Relaxed structures: La8As3PSe4

In La8As3PSe4, one La atom in 16 (next to 2 As, 1 P and 3 Se) was replaced by Sr, Y or Hf. All runs used one cell of 32 atoms, in which the atoms and the lattice relaxed.

La8As3PSe4 (R-3m), relaxed in HSE06:
{"group": "R-3m", "cell": {"a": 8.625, "c": 21.312}, "sites": [["As", "9d", 0, 0.5, 0.5], ["La", "6c", 0, 0, 0.2467], ["La", "18h", 0.004, 0.502, 0.2458], ["P", "3b", 0, 0, 0.5], ["Se", "3a", 0, 0, 0], ["Se", "9e", 0, 0.5, 0]]}

La8As3PSe4 (R-3m), relaxed in HISS:
{"group": "R-3m", "cell": {"a": 8.63, "c": 21.326}, "sites": [["As", "9d", 0, 0.5, 0.5], ["La", "6c", 0, 0, 0.2466], ["La", "18h", 0.004, 0.502, 0.2456], ["P", "3b", 0, 0, 0.5], ["Se", "3a", 0, 0, 0], ["Se", "9e", 0, 0.5, 0]]}

Sr substituting for La (next to 2 As, 1 P and 3 Se) in La8As3PSe4 (R-3m), 1 in 16, relaxed in r2SCAN:
32
Lattice="-4.339 -7.5153 0 -4.3408 7.5164 -0.0006 -0.0004 -5.01 -14.2548" pbc="T T T"
Se -6.51 -8.747 -14.239
Se -8.656 -5.023 -14.234
Se -4.358 -5.019 -14.239
La -4.336 -9.991 -12.385
La -6.485 -6.276 -12.366
La -2.193 -6.28 -12.385
La -4.343 -2.503 -12.403
P -4.337 -7.516 -10.687
As -6.509 -3.755 -10.687
As -2.17 -3.757 -10.69
As -4.342 -0.001 -10.687
La -4.34 -5.039 -8.993
La -6.535 -1.237 -8.997
La -2.145 -1.237 -8.993
La -4.34 2.506 -8.974
Se -8.674 -2.501 -7.131
Se -4.348 -2.5 -7.132
Se -6.51 1.247 -7.131
Se -2.171 1.253 -7.126
La -4.34 -7.515 -5.276
La -6.535 -3.772 -5.257
La -2.151 -3.768 -5.299
La -4.34 0.03 -5.257
As -4.312 -4.993 -3.588
As -6.509 -1.252 -3.562
As -2.171 -1.284 -3.588
P -4.38 2.529 -3.597
La -4.333 -2.508 -1.856
La -6.488 1.274 -1.877
La -4.347 4.982 -1.877
Sr -2.186 1.262 -1.825
Se -6.509 3.758 0

Sr substituting for La (next to 2 As, 1 P and 3 Se) in La8As3PSe4 (R-3m), 1 in 16, relaxed in PBEsol:
32
Lattice="-4.281 -7.4149 0 -4.2827 7.4158 -0.0007 -0.0006 -4.9429 -14.0299" pbc="T T T"
Se -6.423 -8.63 -14.013
Se -8.54 -4.956 -14.009
Se -4.3 -4.952 -14.013
La -4.278 -9.857 -12.202
La -6.397 -6.193 -12.182
La -2.164 -6.197 -12.202
La -4.285 -2.469 -12.221
P -4.279 -7.416 -10.518
As -6.422 -3.704 -10.518
As -2.141 -3.707 -10.521
As -4.284 -0.001 -10.518
La -4.282 -4.972 -8.837
La -6.449 -1.22 -8.84
La -2.116 -1.221 -8.837
La -4.282 2.472 -8.818
Se -8.557 -2.467 -7.019
Se -4.29 -2.466 -7.02
Se -6.423 1.23 -7.019
Se -2.142 1.237 -7.014
La -4.282 -7.414 -5.208
La -6.448 -3.722 -5.189
La -2.122 -3.718 -5.229
La -4.282 0.03 -5.189
As -4.254 -4.925 -3.532
As -2.142 -1.268 -3.532
As -6.422 -1.235 -3.507
P -4.323 2.496 -3.541
La -4.276 -2.474 -1.811
Sr -2.159 1.247 -1.793
La -6.4 1.256 -1.832
La -4.288 4.915 -1.832
Se -6.421 3.707 0

Sr substituting for La (next to 2 As, 1 P and 3 Se) in La8As3PSe4 (R-3m), 1 in 16, relaxed in HSE06:
32
Lattice="-4.3204 -7.4831 0 -4.3223 7.4842 -0.0006 -0.0003 -4.9885 -14.2174" pbc="T T T"
Se -6.482 -8.707 -14.2
Se -8.617 -5.002 -14.195
Se -4.341 -4.999 -14.2
La -4.325 -2.492 -12.368
La -4.316 -9.947 -12.349
La -6.456 -6.25 -12.328
La -2.185 -6.255 -12.349
P -4.318 -7.484 -10.659
As -6.481 -3.739 -10.659
As -2.16 -3.741 -10.661
As -4.323 -0.001 -10.659
La -4.321 -5.019 -8.973
La -6.509 -1.231 -8.978
La -2.134 -1.231 -8.973
La -4.321 2.495 -8.953
Se -8.637 -2.49 -7.113
Se -4.328 -2.49 -7.114
Se -6.482 1.242 -7.113
Se -2.162 1.248 -7.109
La -4.32 -7.483 -5.261
La -2.141 -3.753 -5.285
La -6.508 -3.755 -5.241
La -4.323 0.031 -5.241
As -4.295 -4.972 -3.579
As -2.162 -1.278 -3.579
As -6.481 -1.247 -3.554
P -4.361 2.518 -3.588
La -4.315 -2.497 -1.855
La -6.459 1.268 -1.877
La -4.328 4.959 -1.877
Sr -2.178 1.258 -1.819
Se -6.481 3.742 0

Y substituting for La (next to 2 As, 1 P and 3 Se) in La8As3PSe4 (R-3m), 1 in 16, relaxed in r2SCAN:
32
Lattice="-4.3159 -7.4753 0 -4.317 7.476 -0.0018 -0.0025 -4.9821 -14.1995" pbc="T T T"
La -4.32 -9.939 -12.351
La -6.447 -6.245 -12.378
La -2.184 -6.24 -12.351
La -4.316 -2.492 -12.371
P -4.325 -7.47 -10.666
As -6.476 -3.747 -10.666
As -2.159 -3.737 -10.651
As -4.309 0.007 -10.666
La -4.318 -5.012 -8.962
La -6.502 -1.23 -8.964
La -2.134 -1.23 -8.962
La -4.318 2.493 -8.942
Se -2.159 -6.218 -7.083
Se -4.309 -2.496 -7.084
Se -0.011 -2.496 -7.083
Se -2.16 1.247 -7.096
La -4.319 -7.473 -5.245
La -6.501 -3.754 -5.226
La -2.136 -3.75 -5.187
La -4.315 0.032 -5.226
As -4.363 -5.008 -3.5
As -6.475 -1.245 -3.542
As -2.16 -1.192 -3.5
P -4.273 2.467 -3.5
Y -2.193 1.266 -1.919
La -4.319 -2.49 -1.829
La -6.451 1.258 -1.849
La -4.315 4.957 -1.849
Se -4.246 0.042 -0.059
Se -0.067 0.038 -0.055
Se -2.159 3.656 -0.059
Se -6.474 3.738 0

Y substituting for La (next to 2 As, 1 P and 3 Se) in La8As3PSe4 (R-3m), 1 in 16, relaxed in PBEsol:
32
Lattice="-4.2591 -7.377 0 -4.2604 7.3778 -0.0016 -0.0022 -4.9167 -13.969" pbc="T T T"
La -4.263 -9.808 -12.165
La -6.362 -6.163 -12.199
La -2.156 -6.158 -12.165
La -4.259 -2.459 -12.185
P -4.269 -7.371 -10.493
As -6.391 -3.699 -10.494
As -2.131 -3.688 -10.478
As -4.251 0.007 -10.494
La -4.261 -4.947 -8.801
La -6.417 -1.213 -8.803
La -2.105 -1.213 -8.801
La -4.261 2.46 -8.781
Se -2.131 -6.136 -6.968
Se -4.253 -2.463 -6.969
Se -0.011 -2.464 -6.968
Se -2.131 1.23 -6.981
La -4.263 -7.375 -5.176
La -6.416 -3.705 -5.156
La -4.258 0.032 -5.156
La -2.108 -3.701 -5.114
As -6.39 -1.229 -3.485
As -4.304 -4.942 -3.443
As -2.131 -1.179 -3.443
P -4.219 2.436 -3.444
Y -2.165 1.25 -1.868
La -4.262 -2.457 -1.784
La -6.365 1.242 -1.805
La -4.258 4.891 -1.805
Se -4.191 0.04 -0.057
Se -0.065 0.038 -0.053
Se -2.13 3.609 -0.057
Se -6.389 3.689 -0.001

Y substituting for La (next to 2 As, 1 P and 3 Se) in La8As3PSe4 (R-3m), 1 in 16, relaxed in HSE06:
32
Lattice="-4.2968 -7.4424 0 -4.2981 7.4431 -0.0018 -0.0025 -4.9601 -14.1598" pbc="T T T"
Se -6.448 -1.239 -14.16
La -4.299 -9.893 -12.312
La -6.418 -6.218 -12.338
La -2.175 -6.215 -12.312
La -4.298 -2.48 -12.333
P -4.306 -7.437 -10.635
As -6.448 -3.731 -10.636
As -2.15 -3.72 -10.621
As -4.29 0.007 -10.636
La -4.299 -4.991 -8.941
La -6.474 -1.224 -8.943
La -2.124 -1.224 -8.941
La -4.299 2.482 -8.919
Se -2.15 -6.19 -7.063
Se -4.29 -2.485 -7.064
Se -0.011 -2.486 -7.063
Se -2.15 1.241 -7.077
La -4.298 -7.442 -5.229
La -6.473 -3.735 -5.209
La -2.126 -3.734 -5.17
La -4.298 0.031 -5.209
As -4.343 -4.986 -3.49
As -6.447 -1.24 -3.532
As -2.15 -1.188 -3.49
P -4.255 2.457 -3.491
Y -2.184 1.261 -1.916
La -4.299 -2.479 -1.826
La -6.421 1.253 -1.847
La -4.296 4.934 -1.847
Se -4.226 0.042 -0.058
Se -0.067 0.039 -0.054
Se -2.15 3.639 -0.058

Hf substituting for La (next to 2 As, 1 P and 3 Se) in La8As3PSe4 (R-3m), 1 in 16, relaxed in r2SCAN:
32
Lattice="-4.2944 -7.4382 0 -4.2975 7.4399 -0.0084 -0.0127 -4.9515 -14.1495" pbc="T T T"
Se -6.456 -1.231 -14.156
La -6.412 -6.215 -12.378
La -4.306 -9.892 -12.32
La -2.176 -6.201 -12.32
La -4.297 -2.478 -12.344
P -4.313 -7.427 -10.643
As -6.449 -3.736 -10.648
As -2.154 -3.715 -10.615
As -4.283 0.015 -10.648
La -4.302 -4.985 -8.933
La -6.477 -1.219 -8.935
La -2.128 -1.22 -8.933
La -4.305 2.485 -8.914
Se -2.154 1.244 -7.073
Se -2.157 -6.17 -7.033
Se -4.282 -2.486 -7.039
Se -0.029 -2.485 -7.033
La -4.312 -7.428 -5.21
La -6.476 -3.739 -5.199
La -4.294 0.04 -5.199
La -2.126 -3.731 -5.074
As -6.45 -1.235 -3.528
As -4.424 -5.023 -3.417
As -2.157 -1.095 -3.417
P -4.195 2.422 -3.435
Hf -2.255 1.302 -2.098
La -4.309 -2.471 -1.8
La -6.415 1.243 -1.82
La -4.285 4.934 -1.82
Se -4.131 0.095 -0.141
Se -0.116 0.067 -0.103
Se -2.148 3.53 -0.141

Hf substituting for La (next to 2 As, 1 P and 3 Se) in La8As3PSe4 (R-3m), 1 in 16, relaxed in PBEsol:
32
Lattice="-4.2389 -7.342 0 -4.2406 7.343 -0.0057 -0.0087 -4.8897 -13.9123" pbc="T T T"
La -6.328 -6.136 -12.203
La -4.239 -2.447 -12.152
La -4.249 -9.762 -12.128
La -2.148 -6.124 -12.128
P -4.26 -7.33 -10.467
As -6.364 -3.693 -10.471
As -4.223 0.015 -10.471
As -2.124 -3.668 -10.437
La -4.244 -4.922 -8.767
La -6.39 -1.205 -8.768
La -2.098 -1.206 -8.767
La -4.246 2.451 -8.746
Se -2.124 1.226 -6.952
Se -2.125 -6.09 -6.915
Se -4.223 -2.457 -6.919
Se -0.027 -2.456 -6.915
La -4.251 -7.335 -5.141
La -6.389 -3.692 -5.124
La -4.236 0.037 -5.124
La -2.097 -3.684 -4.999
As -6.363 -1.221 -3.468
As -4.358 -4.958 -3.36
As -2.124 -1.089 -3.36
P -4.133 2.386 -3.369
Hf -2.202 1.271 -2.002
La -4.251 -2.44 -1.757
La -6.33 1.227 -1.776
La -4.228 4.869 -1.776
Se -4.078 0.092 -0.134
Se -0.144 0.083 -0.122
Se -2.119 3.486 -0.134
Se -6.359 3.672 -0.006

Hf substituting for La (next to 2 As, 1 P and 3 Se) in La8As3PSe4 (R-3m), 1 in 16, relaxed in HSE06:
32
Lattice="-4.277 -7.408 0 -4.2787 7.409 -0.0075 -0.0117 -4.932 -14.1057" pbc="T T T"
Se -6.427 -1.228 -14.111
La -4.287 -9.849 -12.278
La -6.386 -6.191 -12.335
La -2.168 -6.179 -12.278
La -4.28 -2.467 -12.302
P -4.297 -7.396 -10.609
As -6.423 -3.723 -10.614
As -2.145 -3.7 -10.581
As -4.264 0.015 -10.614
La -4.284 -4.966 -8.909
La -6.451 -1.214 -8.91
La -2.118 -1.215 -8.909
La -4.286 2.475 -8.887
Se -2.147 -6.145 -7.012
Se -4.264 -2.477 -7.018
Se -0.029 -2.476 -7.012
Se -2.144 1.238 -7.049
La -4.291 -7.4 -5.194
La -6.449 -3.724 -5.18
La -4.276 0.039 -5.18
La -2.116 -3.717 -5.054
As -6.422 -1.231 -3.516
As -4.399 -5 -3.41
As -2.146 -1.098 -3.41
P -4.18 2.413 -3.426
Hf -2.236 1.291 -2.088
La -4.29 -2.462 -1.795
La -6.386 1.239 -1.816
La -4.265 4.911 -1.816
Se -4.111 0.096 -0.138
Se -0.13 0.075 -0.111
Se -2.138 3.512 -0.138

Hf substituting for La (next to 2 As, 1 P and 3 Se) in La8As3PSe4 (R-3m), 1 in 16, relaxed in HISS:
32
Lattice="-4.2788 -7.4111 0 -4.2803 7.4119 -0.008 -0.0125 -4.9335 -14.1164" pbc="T T T"
Se -6.43 -1.228 -14.121
La -4.29 -9.854 -12.285
La -6.389 -6.192 -12.339
La -2.169 -6.18 -12.285
La -4.282 -2.469 -12.308
P -4.298 -7.4 -10.617
As -6.426 -3.723 -10.622
As -2.146 -3.702 -10.589
As -4.267 0.015 -10.622
La -4.286 -4.967 -8.919
La -6.453 -1.215 -8.921
La -2.12 -1.216 -8.919
La -4.288 2.476 -8.898
Se -2.145 1.239 -7.055
Se -2.149 -6.147 -7.017
Se -4.266 -2.478 -7.023
Se -0.029 -2.476 -7.017
La -4.293 -7.403 -5.194
La -6.451 -3.725 -5.181
La -4.279 0.038 -5.181
La -2.117 -3.718 -5.055
As -6.424 -1.232 -3.518
As -4.405 -5.004 -3.41
As -2.148 -1.094 -3.41
P -4.179 2.413 -3.428
Hf -2.24 1.293 -2.1
La -4.292 -2.463 -1.8
La -6.389 1.239 -1.821
La -4.268 4.914 -1.821
Se -4.11 0.098 -0.142
Se -0.125 0.072 -0.108
Se -2.14 3.511 -0.142
